Relaxed structures: WAlO4

In WAlO4, a fraction x of the O atoms was replaced by S. Every composition used one cell of 12 atoms with 8 of these sites, and the atoms and the lattice relaxed.

WAlO4 (Cmmm), relaxed in vdW-DF3-opt2 (Quantum ESPRESSO):
{"group": "Cmmm", "cell": {"a": 6.375, "b": 6.67, "c": 2.841}, "sites": [["Al", "2a", 0, 0, 0], ["O", "4h", 0.1991, 0, 0.5], ["O", "4i", 0, 0.2851, 0], ["W", "2c", 0, 0.5, 0.5]]}

WAlO4 (Cmmm), relaxed in AM05 (SIESTA):
{"group": "Cmmm", "cell": {"a": 6.361, "b": 6.651, "c": 2.824}, "sites": [["Al", "2a", 0, 0, 0], ["O", "4h", 0.1995, 0, 0.5], ["O", "4i", 0, 0.2863, 0], ["W", "2c", 0, 0.5, 0.5]]}

W2Al2SO7 (Imm2), relaxed in PBEsol (our DFT code):
{"group": "Imm2", "cell": {"a": 5.824, "b": 6.509, "c": 7.018}, "sites": [["Al", "4c", 0.2454, 0, 0.2949], ["O", "2a", 0, 0, 0.0185], ["O", "2a", 0, 0, 0.4485], ["O", "2b", 0, 0.5, 0.951], ["O", "8e", 0.2488, 0.2147, 0.7368], ["S", "2b", 0, 0.5, 0.5442], ["W", "2a", 0, 0, 0.7662], ["W", "2b", 0, 0.5, 0.2348]]}

W2Al2SO7 (Imm2), relaxed in AM05 (SIESTA):
{"group": "Imm2", "cell": {"a": 5.837, "b": 6.535, "c": 6.984}, "sites": [["Al", "4c", 0.2435, 0, 0.2913], ["O", "2a", 0, 0, 0.0249], ["O", "2a", 0, 0, 0.4501], ["O", "2b", 0, 0.5, 0.9493], ["O", "8e", 0.2481, 0.2129, 0.7371], ["S", "2b", 0, 0.5, 0.544], ["W", "2a", 0, 0, 0.7676], ["W", "2b", 0, 0.5, 0.2331]]}

W2Al2S5O3 (Imm2), unstable to distortion according to a learned potential, relaxed in PBEsol (our DFT code):
{"group": "Imm2", "cell": {"a": 6.251, "b": 8.448, "c": 6.775}, "sites": [["Al", "4c", 0.2182, 0, 0.2569], ["O", "2a", 0, 0, 0.0675], ["O", "2a", 0, 0, 0.4458], ["O", "2b", 0, 0.5, 0.9313], ["S", "2b", 0, 0.5, 0.5554], ["S", "8e", 0.2495, 0.2064, 0.7588], ["W", "2a", 0, 0, 0.7464], ["W", "2b", 0, 0.5, 0.2045]]}

W2Al2S5O3 (Imm2), unstable to distortion according to a learned potential, relaxed in vdW-DF3-opt2 (Quantum ESPRESSO):
{"group": "Imm2", "cell": {"a": 6.292, "b": 8.489, "c": 6.82}, "sites": [["Al", "4c", 0.2184, 0.5, 0.2561], ["O", "2a", 0, 0, 0.9313], ["O", "2b", 0, 0.5, 0.0689], ["O", "2b", 0, 0.5, 0.4449], ["S", "2a", 0, 0, 0.5558], ["S", "8e", 0.2493, 0.2936, 0.7593], ["W", "2a", 0, 0, 0.2049], ["W", "2b", 0, 0.5, 0.745]]}

W2Al2S5O3 (Imm2), unstable to distortion according to a learned potential, relaxed in HSE06 (our DFT code):
{"group": "Imm2", "cell": {"a": 6.235, "b": 8.533, "c": 6.997}, "sites": [["Al", "4c", 0.2195, 0.5, 0.2503], ["O", "2a", 0, 0, 0.9371], ["O", "2b", 0, 0.5, 0.0881], ["O", "2b", 0, 0.5, 0.4432], ["S", "2a", 0, 0, 0.558], ["S", "8e", 0.2482, 0.3009, 0.7644], ["W", "2a", 0, 0, 0.1984], ["W", "2b", 0, 0.5, 0.717]]}

W2Al2S5O3 (Imm2), unstable to distortion according to a learned potential, relaxed in AM05 (SIESTA):
{"group": "Imm2", "cell": {"a": 6.281, "b": 8.44, "c": 6.786}, "sites": [["Al", "4c", 0.22, 0.5, 0.2583], ["O", "2a", 0, 0, 0.9306], ["O", "2b", 0, 0.5, 0.0657], ["O", "2b", 0, 0.5, 0.4471], ["S", "2a", 0, 0, 0.5541], ["S", "8e", 0.2495, 0.2938, 0.7578], ["W", "2a", 0, 0, 0.2057], ["W", "2b", 0, 0.5, 0.7489]]}

W2Al2S7O (Imm2), unstable to distortion according to a learned potential, relaxed in PBEsol (our DFT code):
{"group": "Imm2", "cell": {"a": 6.603, "b": 8.285, "c": 7.635}, "sites": [["Al", "4c", 0.2203, 0.5, 0.7886], ["O", "2b", 0, 0.5, 0.9282], ["S", "2a", 0, 0, 0.0656], ["S", "2a", 0, 0, 0.4548], ["S", "2b", 0, 0.5, 0.5453], ["S", "8e", 0.2493, 0.2975, 0.226], ["W", "2a", 0, 0, 0.7753], ["W", "2b", 0, 0.5, 0.2495]]}

W2Al2S7O (Imm2), unstable to distortion according to a learned potential, relaxed in HSE06 (our DFT code):
{"group": "Imm2", "cell": {"a": 6.519, "b": 8.371, "c": 8.22}, "sites": [["Al", "4c", 0.233, 0.5, 0.7831], ["O", "2b", 0, 0.5, 0.8831], ["S", "2a", 0, 0, 0.0612], ["S", "2a", 0, 0, 0.4529], ["S", "2b", 0, 0.5, 0.5477], ["S", "8e", 0.2484, 0.3051, 0.2292], ["W", "2a", 0, 0, 0.787], ["W", "2b", 0, 0.5, 0.2851]]}

W2Al2S7O (Imm2), unstable to distortion according to a learned potential, relaxed in AM05 (SIESTA):
{"group": "Imm2", "cell": {"a": 6.615, "b": 8.314, "c": 7.749}, "sites": [["Al", "4c", 0.2237, 0.5, 0.7862], ["O", "2b", 0, 0.5, 0.9197], ["S", "2a", 0, 0, 0.0641], ["S", "2a", 0, 0, 0.4561], ["S", "2b", 0, 0.5, 0.5459], ["S", "8e", 0.2487, 0.2996, 0.2269], ["W", "2a", 0, 0, 0.7765], ["W", "2b", 0, 0.5, 0.2579]]}

WAlS4 (Cmmm), relaxed in vdW-DF3-opt2 (Quantum ESPRESSO):
{"group": "Cmmm", "cell": {"a": 7.917, "b": 8.368, "c": 3.425}, "sites": [["Al", "2a", 0, 0, 0], ["S", "4h", 0.1981, 0, 0.5], ["S", "4i", 0, 0.2994, 0], ["W", "2c", 0, 0.5, 0.5]]}

WAlS4 (Cmmm), relaxed in HSE06 (our DFT code):
{"group": "Cmmm", "cell": {"a": 7.898, "b": 8.428, "c": 3.409}, "sites": [["Al", "2a", 0, 0, 0], ["S", "4h", 0.197, 0, 0.5], ["S", "4i", 0, 0.3031, 0], ["W", "2c", 0, 0.5, 0.5]]}

WAlS4 (Cmmm), relaxed in AM05 (SIESTA):
{"group": "Cmmm", "cell": {"a": 7.91, "b": 8.354, "c": 3.411}, "sites": [["Al", "2a", 0, 0, 0], ["S", "4h", 0.1993, 0, 0.5], ["S", "4i", 0, 0.3004, 0], ["W", "2c", 0, 0.5, 0.5]]}
